Relaxed structures: GaAl2B3N6

A uniaxial stress strained GaAl2B3N6 along [010]. Positive strain is tensile. Indices refer to the conventional cell of the ordered crystal (Cm). The atoms and the rest of the lattice relaxed, so that the only stress is the imposed one.

GaAl2B3N6 (Cm), relaxed in vdW-DF-C09 (SIESTA):
{"group": "Cm", "cell": {"a": 10.965, "b": 2.726, "c": 8.539, "beta": 122.53}, "sites": [["Al", "2a", 0.1464, 0.5, 0.1803], ["Al", "2a", 0.3749, 0.5, 0.1605], ["B", "2a", 0.0764, 0, 0.8676], ["B", "2a", 0.129, 0.5, 0.4798], ["B", "2a", 0.2902, 0, 0.8016], ["Ga", "2a", 0.384, 0, 0.534], ["N", "2a", 0.0245, 0.5, 0.7809], ["N", "2a", 0.026, 0.5, 0.2744], ["N", "2a", 0.1889, 0, 0.0659], ["N", "2a", 0.1894, 0, 0.5839], ["N", "2a", 0.331, 0.5, 0.8978], ["N", "2a", 0.3392, 0.5, 0.3734]]}

GaAl2B3N6 (Cm), -0.75% uniaxial strain along [010], relaxed in PBE+D3(BJ) (VASP):
{"group": "Cm", "cell": {"a": 10.984, "b": 2.687, "c": 8.538, "beta": 122.67}, "sites": [["Al", "2a", 0.1506, 0.5, 0.184], ["Al", "2a", 0.3748, 0.5, 0.1581], ["B", "2a", 0.0763, 0, 0.8707], ["B", "2a", 0.1286, 0.5, 0.4772], ["B", "2a", 0.2866, 0, 0.7988], ["Ga", "2a", 0.3873, 0, 0.5371], ["N", "2a", 0.0237, 0.5, 0.7844], ["N", "2a", 0.0272, 0.5, 0.2727], ["N", "2a", 0.1877, 0, 0.5816], ["N", "2a", 0.1894, 0, 0.0666], ["N", "2a", 0.326, 0.5, 0.894], ["N", "2a", 0.3418, 0.5, 0.3747]]}

GaAl2B3N6 (Cm), -0.75% uniaxial strain along [010], relaxed in vdW-DF-C09 (SIESTA):
{"group": "Cm", "cell": {"a": 10.963, "b": 2.706, "c": 8.566, "beta": 122.62}, "sites": [["Al", "2a", 0.1464, 0.5, 0.1808], ["Al", "2a", 0.3742, 0.5, 0.1599], ["B", "2a", 0.0768, 0, 0.8679], ["B", "2a", 0.1287, 0.5, 0.4795], ["B", "2a", 0.29, 0, 0.8013], ["Ga", "2a", 0.3844, 0, 0.5346], ["N", "2a", 0.0246, 0.5, 0.7809], ["N", "2a", 0.0261, 0.5, 0.2742], ["N", "2a", 0.1892, 0, 0.5839], ["N", "2a", 0.1894, 0, 0.0659], ["N", "2a", 0.331, 0.5, 0.8978], ["N", "2a", 0.3394, 0.5, 0.3732]]}

GaAl2B3N6 (Cm), +0.75% uniaxial strain along [010], relaxed in PBE+D3(BJ) (VASP):
{"group": "Cm", "cell": {"a": 10.992, "b": 2.727, "c": 8.488, "beta": 122.52}, "sites": [["Al", "2a", 0.1503, 0.5, 0.1827], ["Al", "2a", 0.3764, 0.5, 0.1596], ["B", "2a", 0.0753, 0, 0.8697], ["B", "2a", 0.1293, 0.5, 0.4782], ["B", "2a", 0.2872, 0, 0.7997], ["Ga", "2a", 0.3867, 0, 0.5356], ["N", "2a", 0.0236, 0.5, 0.7839], ["N", "2a", 0.0272, 0.5, 0.2733], ["N", "2a", 0.1879, 0, 0.0661], ["N", "2a", 0.1883, 0, 0.5822], ["N", "2a", 0.3264, 0.5, 0.8945], ["N", "2a", 0.3414, 0.5, 0.3745]]}

GaAl2B3N6 (Cm), +0.75% uniaxial strain along [010], relaxed in vdW-DF-C09 (SIESTA):
{"group": "Cm", "cell": {"a": 10.968, "b": 2.747, "c": 8.514, "beta": 122.45}, "sites": [["Al", "2a", 0.1464, 0.5, 0.1799], ["Al", "2a", 0.3757, 0.5, 0.1611], ["B", "2a", 0.076, 0, 0.8672], ["B", "2a", 0.1292, 0.5, 0.4802], ["B", "2a", 0.2904, 0, 0.8018], ["Ga", "2a", 0.3838, 0, 0.5334], ["N", "2a", 0.0245, 0.5, 0.7808], ["N", "2a", 0.0259, 0.5, 0.2745], ["N", "2a", 0.1883, 0, 0.0658], ["N", "2a", 0.1895, 0, 0.584], ["N", "2a", 0.331, 0.5, 0.8979], ["N", "2a", 0.3392, 0.5, 0.3735]]}

GaAl2B3N6 (Cm), +1.5% uniaxial strain along [010], relaxed in PBE+D3(BJ) (VASP):
{"group": "Cm", "cell": {"a": 11.001, "b": 2.747, "c": 8.461, "beta": 122.41}, "sites": [["Al", "2a", 0.1506, 0.5, 0.1825], ["Al", "2a", 0.3774, 0.5, 0.1602], ["B", "2a", 0.0747, 0, 0.8694], ["B", "2a", 0.1295, 0.5, 0.4784], ["B", "2a", 0.2872, 0, 0.7999], ["Ga", "2a", 0.3866, 0, 0.535], ["N", "2a", 0.0234, 0.5, 0.7838], ["N", "2a", 0.0273, 0.5, 0.2734], ["N", "2a", 0.1871, 0, 0.066], ["N", "2a", 0.1885, 0, 0.5822], ["N", "2a", 0.3261, 0.5, 0.8945], ["N", "2a", 0.3415, 0.5, 0.3746]]}

GaAl2B3N6 (Cm), +1.5% uniaxial strain along [010], relaxed in vdW-DF-C09 (SIESTA):
{"group": "Cm", "cell": {"a": 10.971, "b": 2.767, "c": 8.488, "beta": 122.36}, "sites": [["Al", "2a", 0.1464, 0.5, 0.1794], ["Al", "2a", 0.3765, 0.5, 0.1617], ["B", "2a", 0.0755, 0, 0.8668], ["B", "2a", 0.1295, 0.5, 0.4806], ["B", "2a", 0.2906, 0, 0.8021], ["Ga", "2a", 0.3836, 0, 0.5328], ["N", "2a", 0.0244, 0.5, 0.7807], ["N", "2a", 0.0259, 0.5, 0.2747], ["N", "2a", 0.1877, 0, 0.0657], ["N", "2a", 0.1897, 0, 0.5841], ["N", "2a", 0.3311, 0.5, 0.8979], ["N", "2a", 0.339, 0.5, 0.3736]]}

GaAl2B3N6 (Cm), +1.5% uniaxial strain along [010], other dimensions held, relaxed in PBE+D3(BJ) (VASP):
{"group": "Cm", "cell": {"a": 10.98, "b": 2.747, "c": 8.517, "beta": 122.62}, "sites": [["Al", "2a", 0.1507, 0.5, 0.183], ["Al", "2a", 0.3771, 0.5, 0.1594], ["B", "2a", 0.0742, 0, 0.8698], ["B", "2a", 0.1296, 0.5, 0.4784], ["B", "2a", 0.287, 0, 0.7995], ["Ga", "2a", 0.3881, 0, 0.5349], ["N", "2a", 0.023, 0.5, 0.784], ["N", "2a", 0.0275, 0.5, 0.2735], ["N", "2a", 0.1867, 0, 0.0663], ["N", "2a", 0.1881, 0, 0.5822], ["N", "2a", 0.3258, 0.5, 0.8942], ["N", "2a", 0.3423, 0.5, 0.3749]]}

GaAl2B3N6 (Cm), +1.5% uniaxial strain along [010], other dimensions held, relaxed in vdW-DF-C09 (SIESTA):
{"group": "Cm", "cell": {"a": 10.966, "b": 2.767, "c": 8.542, "beta": 122.55}, "sites": [["Al", "2a", 0.1467, 0.5, 0.18], ["Al", "2a", 0.3763, 0.5, 0.161], ["B", "2a", 0.0749, 0, 0.8674], ["B", "2a", 0.1297, 0.5, 0.4803], ["B", "2a", 0.2901, 0, 0.8015], ["Ga", "2a", 0.3853, 0, 0.5328], ["N", "2a", 0.0239, 0.5, 0.7811], ["N", "2a", 0.0262, 0.5, 0.2746], ["N", "2a", 0.1872, 0, 0.066], ["N", "2a", 0.1894, 0, 0.5839], ["N", "2a", 0.3304, 0.5, 0.8974], ["N", "2a", 0.3399, 0.5, 0.3739]]}
